Relaxed structures: CsLaZnTe3

One point defect at a time was put into CsLaZnTe3: Te-on-Zn antisite; Cs vacancy; La vacancy. The perfect cell has 36 atoms. Its lattice was held, and the atoms relaxed.

A neutral Te-on-Zn antisite in CsLaZnTe3 (Cmcm), 36-atom cell, relaxed in PBE:
36
Lattice="6.9012 8.632 0 -6.9012 8.632 0 0 0 12.2479" pbc="T T T"
La 2.313 8.646 0.003
La -0.016 17.208 0.133
Te -4.663 10.917 0.357
Te -0.009 10.732 0.853
Te 4.585 10.72 0.882
Te -2.058 7.449 3.042
Te -4.02 9.731 2.966
Cs -2.377 13.025 3.029
Cs 0.012 4.252 3.061
Te 2.234 7.557 3.058
Zn 0.074 9.222 3.054
Zn 4.512 9.158 3.071
Cs 2.236 13.062 3.073
Te -0.365 16.034 3.086
Te -0.035 10.721 5.258
Te 4.574 10.717 5.262
Te -4.662 10.842 5.623
La 2.29 8.644 6.111
La -0.062 17.18 6.051
La -2.256 8.599 6.168
Te -4.59 6.528 6.957
Te 0.002 6.516 6.972
Te 4.547 6.517 6.98
Te -0.009 0.978 9.193
Cs -2.293 4.209 9.193
Cs 2.306 4.28 9.165
Zn -4.659 8 9.187
Zn 0.021 8.029 9.173
Zn 4.604 8.011 9.185
Te -2.297 9.668 9.162
Te 2.289 9.668 9.18
Cs -0.003 12.903 9.204
Te -4.57 6.548 11.428
Te 0.012 6.531 11.382
Te 4.586 6.541 11.402
La -2.232 8.633 12.16

A neutral Cs vacancy in CsLaZnTe3 (Cmcm), 36-atom cell, relaxed in PBE:
{"group": "Amm2", "cell": {"a": 12.248, "b": 13.802, "c": 17.264}, "sites": [["Cs", "2a", 0, 0, 0.5881], ["Cs", "4d", 0, 0.1646, 0.0885], ["Cs", "4e", 0.5, 0.1803, 0.5782], ["La", "4c", 0.2514, 0, 0.3351], ["La", "8f", 0.2513, 0.1666, 0.8322], ["Te", "2a", 0, 0, 0.2759], ["Te", "2b", 0.5, 0, 0.3951], ["Te", "4c", 0.1805, 0, 0.9533], ["Te", "4c", 0.3192, 0, 0.7093], ["Te", "4d", 0, 0.1677, 0.773], ["Te", "4e", 0.5, 0.1645, 0.8916], ["Te", "8f", 0.1805, 0.1684, 0.4559], ["Te", "8f", 0.3183, 0.1644, 0.2131], ["Zn", "2a", 0, 0, 0.8683], ["Zn", "2b", 0.5, 0, 0.7959], ["Zn", "4d", 0, 0.1677, 0.3694], ["Zn", "4e", 0.5, 0.1676, 0.2979]]}

A neutral La vacancy in CsLaZnTe3 (Cmcm), 36-atom cell, spin-polarized, relaxed in PBE:
{"group": "C2/m", "cell": {"a": 17.264, "b": 13.802, "c": 12.248, "beta": 90.0}, "sites": [["Cs", "4i", 0.2488, 0, 0.2398], ["Cs", "8j", 0.2473, 0.1679, 0.7502], ["La", "2c", 0, 0, 0.5], ["La", "4g", 0, 0.3345, 0], ["La", "4h", 0, 0.3332, 0.5], ["Te", "4i", 0.0682, 0, 0.7442], ["Te", "4i", 0.1209, 0.5, 0.4301], ["Te", "4i", 0.1224, 0.5, 0.0714], ["Te", "8j", 0.0626, 0.335, 0.7502], ["Te", "8j", 0.1012, 0.1504, 0.0611], ["Te", "8j", 0.1197, 0.1671, 0.4232], ["Zn", "4i", 0.0331, 0.5, 0.2515], ["Zn", "8j", 0.026, 0.159, 0.249]]}
